Relaxed structures: Ga5Al2As5Sb2

One point defect at a time was put into Ga5Al2As5Sb2: Al-on-As antisite (site 1 of 5); Al-on-As antisite (site 3 of 5); As interstitial. The perfect cell has 28 atoms. Its lattice was held, and the atoms relaxed.

Ga5Al2As5Sb2 (P1), relaxed in r2SCAN:
28
Lattice="0 -8.2195 0 8.9456 -2.0549 -0.0005 5.1785 2.0549 9.3225" pbc="T T T"
As 7.623 -8.22 0.275
As 7.623 -4.11 0.275
Al 3.136 -6.165 1.392
Al 3.136 -2.055 1.392
As 1.803 -4.11 1.73
As 1.803 -0.001 1.73
Ga 6.756 -8.219 2.579
Ga 6.756 -4.109 2.579
Sb 5.217 -6.165 3.007
Sb 5.217 -2.055 3.007
Ga 9.879 -6.164 4.055
Ga 9.879 -2.054 4.055
As 8.501 -8.219 4.314
As 8.501 -4.11 4.314
Ga 4.201 -6.165 5.429
Ga 4.201 -2.055 5.429
As 11.775 -6.165 5.673
As 11.775 -2.056 5.673
Al 7.414 -4.11 6.533
Al 7.414 0 6.533
As 6.093 -6.165 6.995
As 6.093 -2.055 6.995
Ga 10.937 -6.164 7.982
Ga 10.937 -2.054 7.982
Sb 9.377 -4.109 8.303
Sb 9.377 0 8.303
Ga 5.214 -6.165 9.318
Ga 5.214 -2.055 9.318

Ga5Al2As5Sb2 (P1), relaxed in PBEsol:
28
Lattice="0 -8.2075 0 8.9243 -2.0519 -0.002 5.1646 2.0519 9.3019" pbc="T T T"
Ga 0.036 -8.208 -0.001
Ga 0.036 -4.104 -0.001
As 7.606 -8.208 0.269
As 7.606 -4.105 0.269
Al 3.13 -6.156 1.389
Al 3.13 -2.052 1.389
As 1.797 -4.105 1.731
As 1.797 -0.001 1.731
Ga 6.74 -8.207 2.567
Ga 6.74 -4.103 2.567
Sb 5.208 -6.156 3.003
Sb 5.208 -2.052 3.003
Ga 9.854 -6.155 4.049
Ga 9.854 -2.051 4.049
As 8.481 -8.207 4.299
As 8.481 -4.103 4.299
Ga 4.19 -6.156 5.418
Ga 4.19 -2.052 5.418
As 11.746 -6.157 5.658
As 11.746 -2.053 5.658
Al 7.392 -4.104 6.514
Al 7.392 0 6.514
As 6.076 -6.156 6.984
As 6.076 -2.052 6.984
Ga 10.908 -6.154 7.962
Ga 10.908 -2.051 7.962
Sb 9.351 -4.103 8.281
Sb 9.351 0.001 8.281

A neutral Al-on-As antisite (site 1 of 5) in Ga5Al2As5Sb2 (P1), 28-atom cell, relaxed in r2SCAN:
28
Lattice="0 -8.2195 0 8.9456 -2.0549 -0.0005 5.1785 2.0549 9.3225" pbc="T T T"
As 7.622 -8.22 0.267
As 7.658 -4.105 0.321
Al 3.102 -6.174 1.386
Al 3.118 -2.054 1.392
As 1.797 -4.113 1.726
As 1.772 -0.006 1.68
Ga 6.711 -8.197 2.557
Ga 6.738 -4.117 2.609
Sb 5.149 -6.157 3.022
Sb 5.182 -2.053 3.033
Ga 9.848 -6.174 4.045
Ga 9.867 -2.043 4.023
As 8.454 -8.219 4.269
As 8.484 -4.113 4.299
Ga 4.21 -6.139 5.487
Ga 4.207 -2.067 5.503
Al 11.728 -2.05 5.604
As 11.763 -6.163 5.667
Al 7.47 -4.106 6.544
Al 7.429 -0.006 6.519
As 6.138 -6.147 6.989
As 6.136 -2.076 7.009
Ga 10.947 -6.173 7.978
Ga 11.04 -2.06 8.029
Sb 9.429 -4.095 8.315
Sb 9.409 -0.03 8.294
Ga 5.222 -6.156 9.285
Ga 5.222 -2.06 9.318

A neutral Al-on-As antisite (site 1 of 5) in Ga5Al2As5Sb2 (P1), 28-atom cell, relaxed in PBEsol:
28
Lattice="0 -8.2075 0 8.9243 -2.0519 -0.002 5.1646 2.0519 9.3019" pbc="T T T"
Ga 0.045 -4.108 0
As 7.604 -8.208 0.26
As 7.642 -4.099 0.317
Al 3.092 -6.168 1.383
Al 3.114 -2.051 1.389
As 1.792 -4.107 1.727
As 1.764 -0.009 1.684
Ga 6.688 -8.182 2.543
Ga 6.718 -4.112 2.597
Sb 5.133 -6.145 3.02
Sb 5.172 -2.05 3.035
Ga 9.825 -6.167 4.039
Ga 9.833 -2.04 4.014
As 8.431 -8.207 4.251
As 8.465 -4.108 4.284
Ga 4.199 -6.13 5.48
Ga 4.194 -2.059 5.497
As 11.736 -6.153 5.65
Al 11.701 -2.044 5.581
Al 7.455 -4.099 6.528
Al 7.409 -0.006 6.501
As 6.124 -6.137 6.977
As 6.121 -2.073 7
Ga 10.917 -6.166 7.956
Ga 11.019 -2.058 7.999
Sb 9.409 -4.087 8.298
Sb 9.387 -0.035 8.273
Ga 5.209 -6.147 9.266

A neutral Al-on-As antisite (site 3 of 5) in Ga5Al2As5Sb2 (P1), 28-atom cell, relaxed in r2SCAN:
28
Lattice="0 -8.2195 0 8.9456 -2.0549 -0.0005 5.1785 2.0549 9.3225" pbc="T T T"
Ga 0.033 -8.212 0.001
Ga 0.021 -4.121 0.019
As 7.601 -8.218 0.306
As 7.635 -4.115 0.316
Al 3.124 -6.162 1.397
Al 3.137 -2.063 1.368
As 1.803 -4.109 1.734
As 1.828 -0.007 1.716
Ga 6.732 -8.207 2.602
Ga 6.724 -4.119 2.595
Sb 5.192 -6.162 3.048
Sb 5.204 -2.053 3.002
Ga 9.857 -6.154 4.048
Ga 9.917 -2.065 4.011
As 8.539 -8.251 4.268
As 8.511 -4.081 4.276
Ga 4.184 -2.052 5.425
Ga 4.163 -6.131 5.484
As 11.731 -6.137 5.672
As 11.77 -2.05 5.664
Al 7.45 -4.044 6.484
Al 7.474 -0.076 6.475
Al 6.115 -6.186 7.025
As 6.064 -2.056 7.004
Ga 10.932 -6.161 7.997
Ga 10.996 -2.068 7.993
Sb 9.37 -4.091 8.311
Sb 9.391 -0.032 8.285

A neutral Al-on-As antisite (site 3 of 5) in Ga5Al2As5Sb2 (P1), 28-atom cell, relaxed in PBEsol:
28
Lattice="0 -8.2075 0 8.9243 -2.0519 -0.002 5.1646 2.0519 9.3019" pbc="T T T"
Ga 0.031 -8.195 0.006
Ga 0.022 -4.116 0.024
As 7.579 -8.206 0.299
As 7.621 -4.107 0.311
Al 3.123 -6.152 1.397
Al 3.131 -2.062 1.359
As 1.798 -4.104 1.736
As 1.824 -0.008 1.71
Ga 6.714 -8.193 2.592
Ga 6.705 -4.114 2.584
Sb 5.192 -2.049 2.995
Sb 5.18 -6.153 3.055
Ga 9.829 -6.144 4.042
Ga 9.898 -2.064 4.001
As 8.522 -8.242 4.249
As 8.491 -4.073 4.26
Ga 4.171 -2.048 5.413
Ga 4.157 -6.115 5.49
As 11.746 -2.042 5.647
As 11.7 -6.126 5.658
Al 7.45 -0.082 6.449
Al 7.421 -4.042 6.462
Al 6.113 -6.184 7.018
As 6.044 -2.055 6.993
Ga 10.896 -6.148 7.977
Ga 10.972 -2.067 7.972
Sb 9.34 -4.079 8.287
Sb 9.365 -0.037 8.257

A neutral As interstitial in Ga5Al2As5Sb2 (P1), 28-atom cell, relaxed in r2SCAN:
29
Lattice="0 -8.2195 0 8.9456 -2.0549 -0.0005 5.1785 2.0549 9.3225" pbc="T T T"
As 7.513 -8.17 0.274
As 7.663 -4.112 0.346
As 2.054 -8.21 0.377
Al 3.143 -6.104 1.368
Al 3.158 -2.123 1.425
As 1.739 -4.121 1.767
Ga 6.701 -8.253 2.599
Ga 6.866 -4.106 2.643
As 2.56 -0.009 2.742
Sb 5.261 -6.114 2.92
Sb 5.248 -2.141 3.038
Ga 9.86 -6.183 4.107
As 8.423 -8.197 4.363
As 8.507 -4.137 4.41
Ga 9.758 -2.038 4.363
Ga 4.118 -6.167 5.269
Ga 4.159 -2.06 5.438
As 11.742 -6.176 5.686
As 11.781 -2.049 5.812
Al 7.327 -4.128 6.551
Al 7.34 0.016 6.57
As 5.955 -6.161 6.822
As 6.048 -2.06 7
Ga 10.837 -6.155 7.976
Ga 11.025 -2.055 8.082
Sb 9.351 -4.032 8.255
Sb 9.371 -0.074 8.308
Ga 13.897 -8.16 9.077
Ga 5.198 -2.069 9.315

A neutral As interstitial in Ga5Al2As5Sb2 (P1), 28-atom cell, relaxed in PBEsol:
29
Lattice="0 -8.2075 0 8.9243 -2.0519 -0.002 5.1646 2.0519 9.3019" pbc="T T T"
As 2.118 -8.2 0.321
As 7.485 -8.156 0.28
As 7.666 -4.093 0.347
Al 3.123 -6.073 1.366
Al 3.134 -2.141 1.432
As 1.704 -4.117 1.78
Ga 6.668 -8.245 2.595
Ga 6.861 -4.103 2.635
As 2.621 -0.004 2.744
Sb 5.245 -6.099 2.904
Sb 5.227 -2.152 3.034
Ga 9.825 -6.18 4.115
Ga 9.732 -2.029 4.314
As 8.388 -8.187 4.352
As 8.491 -4.128 4.403
Ga 4.1 -6.159 5.245
Ga 4.138 -2.06 5.426
As 11.709 -6.172 5.682
As 11.745 -2.046 5.776
Al 7.299 -4.124 6.536
Al 7.312 0.015 6.562
As 5.931 -6.153 6.813
As 6.023 -2.06 6.987
Ga 10.796 -6.152 7.965
Ga 11.018 -2.046 8.06
Sb 9.324 -4.014 8.233
Sb 9.337 -0.088 8.297
Ga 13.889 -8.13 9.081
Ga 5.176 -2.068 9.295
